Relaxed structures: MgSc3In2

The outermost plane of In on both faces of a (110) film of MgSc3In2 was replaced by Al, Ga or Tl. The film has 18 atoms in its cell. They relaxed, at the in-plane lattice that an earlier step gave it.

A (110) film of MgSc3In2, about 8 Å thick, relaxed in PBEsol:
18
Lattice="10.4719 0 0 0 4.9951 0 0 0 17.9975" pbc="T T F"
In 1.751 0 6.348
In 8.721 0 6.348
Mg 5.236 0 6.46
Sc 0 2.498 6.464
Sc 3.379 2.498 6.596
Sc 7.093 2.498 6.596
Sc 0 0 8.999
Sc 3.484 0 8.999
Sc 6.988 0 8.999
In 1.707 2.498 8.999
Mg 5.236 2.498 8.999
In 8.765 2.498 8.999
Sc 3.379 2.498 11.402
Sc 7.093 2.498 11.402
Mg 5.236 0 11.537
Sc 0 2.498 11.534
In 1.751 0 11.65
In 8.721 0 11.65

A (110) film of MgSc3In2, about 8 Å thick, relaxed in r2SCAN:
18
Lattice="10.4719 0 0 0 4.9951 0 0 0 17.9975" pbc="T T F"
In 1.766 0 6.279
In 8.706 0 6.279
Mg 5.236 0 6.44
Sc 0 2.498 6.42
Sc 3.386 2.498 6.543
Sc 7.086 2.498 6.543
Sc 0 0 8.999
Sc 3.483 0 8.999
Sc 6.989 0 8.999
In 1.724 2.498 8.999
Mg 5.236 2.498 8.999
In 8.748 2.498 8.999
Sc 3.386 2.498 11.455
Sc 7.086 2.498 11.455
Mg 5.236 0 11.557
Sc 0 2.498 11.577
In 1.766 0 11.719
In 8.706 0 11.719

A (110) film of MgSc3In2, about 8 Å thick, with Al for the outermost In, relaxed in PBEsol:
18
Lattice="10.4719 0 0 0 4.9951 0 0 0 18.3024" pbc="T T F"
Sc 0 2.498 6.561
Al 1.653 0 6.674
Mg 5.236 0 6.709
Al 8.818 0 6.674
Sc 3.262 2.498 6.757
Sc 7.21 2.498 6.757
Sc 0 0 9.151
Sc 3.397 0 9.151
Sc 7.075 0 9.151
In 1.636 2.498 9.151
Mg 5.236 2.498 9.151
In 8.836 2.498 9.151
Sc 3.262 2.498 11.546
Sc 7.21 2.498 11.546
Al 1.653 0 11.629
Mg 5.236 0 11.593
Al 8.818 0 11.629
Sc 0 2.498 11.742

A (110) film of MgSc3In2, about 8 Å thick, with Al for the outermost In, relaxed in r2SCAN:
18
Lattice="10.4719 0 0 0 4.9951 0 0 0 18.3024" pbc="T T F"
Sc 0 2.498 6.542
Al 1.682 0 6.643
Al 8.79 0 6.643
Mg 5.236 0 6.667
Sc 3.292 2.498 6.695
Sc 7.18 2.498 6.695
Sc 0 0 9.151
Sc 3.424 0 9.151
Sc 7.048 0 9.151
In 1.676 2.498 9.151
Mg 5.236 2.498 9.151
In 8.796 2.498 9.151
Mg 5.236 0 11.635
Sc 3.292 2.498 11.607
Sc 7.18 2.498 11.607
Al 1.682 0 11.659
Al 8.79 0 11.659
Sc 0 2.498 11.761

A (110) film of MgSc3In2, about 8 Å thick, with Ga for the outermost In, relaxed in PBEsol:
18
Lattice="10.4719 0 0 0 4.9951 0 0 0 18.3024" pbc="T T F"
Sc 0 2.498 6.566
Ga 1.701 0 6.709
Mg 5.236 0 6.718
Ga 8.771 0 6.709
Sc 3.226 2.498 6.759
Sc 7.246 2.498 6.759
Sc 0 0 9.151
Sc 3.39 0 9.151
Sc 7.081 0 9.151
In 1.624 2.498 9.151
Mg 5.236 2.498 9.151
In 8.848 2.498 9.151
Sc 3.226 2.498 11.543
Sc 7.246 2.498 11.543
Ga 1.701 0 11.594
Mg 5.236 0 11.584
Ga 8.771 0 11.594
Sc 0 2.498 11.736

A (110) film of MgSc3In2, about 8 Å thick, with Ga for the outermost In, relaxed in r2SCAN:
18
Lattice="10.4719 0 0 0 4.9951 0 0 0 18.3024" pbc="T T F"
Sc 0 2.498 6.544
Ga 1.739 0 6.667
Mg 5.236 0 6.668
Ga 8.733 0 6.667
Sc 3.263 2.498 6.702
Sc 7.209 2.498 6.702
Sc 0 0 9.151
Sc 3.421 0 9.151
Sc 7.05 0 9.151
In 1.665 2.498 9.151
Mg 5.236 2.498 9.151
In 8.807 2.498 9.151
Ga 1.739 0 11.635
Mg 5.236 0 11.635
Ga 8.733 0 11.635
Sc 3.263 2.498 11.601
Sc 7.209 2.498 11.601
Sc 0 2.498 11.758

A (110) film of MgSc3In2, about 8 Å thick, with Tl for the outermost In, relaxed in PBEsol:
18
Lattice="10.4719 0 0 0 4.9951 0 0 0 18.3024" pbc="T T F"
Tl 1.777 0 6.4
Tl 8.695 0 6.4
Mg 5.236 0 6.615
Sc 0 2.498 6.607
Sc 3.368 2.498 6.752
Sc 7.104 2.498 6.752
Sc 0 0 9.151
Sc 3.474 0 9.151
Sc 6.998 0 9.151
In 1.695 2.498 9.151
Mg 5.236 2.498 9.151
In 8.777 2.498 9.151
Sc 3.368 2.498 11.551
Sc 7.104 2.498 11.551
Mg 5.236 0 11.687
Sc 0 2.498 11.695
Tl 1.777 0 11.903
Tl 8.695 0 11.903

A (110) film of MgSc3In2, about 8 Å thick, with Tl for the outermost In, relaxed in r2SCAN:
18
Lattice="10.4719 0 0 0 4.9951 0 0 0 18.3024" pbc="T T F"
Tl 1.791 0 6.27
Tl 8.681 0 6.27
Sc 0 2.498 6.531
Mg 5.236 0 6.622
Sc 3.341 2.498 6.708
Sc 7.131 2.498 6.708
Sc 0 0 9.151
Sc 3.442 0 9.151
Sc 7.03 0 9.151
In 1.685 2.498 9.151
Mg 5.236 2.498 9.151
In 8.786 2.498 9.151
Sc 3.341 2.498 11.595
Sc 7.131 2.498 11.595
Mg 5.236 0 11.681
Sc 0 2.498 11.772
Tl 1.791 0 12.032
Tl 8.681 0 12.032
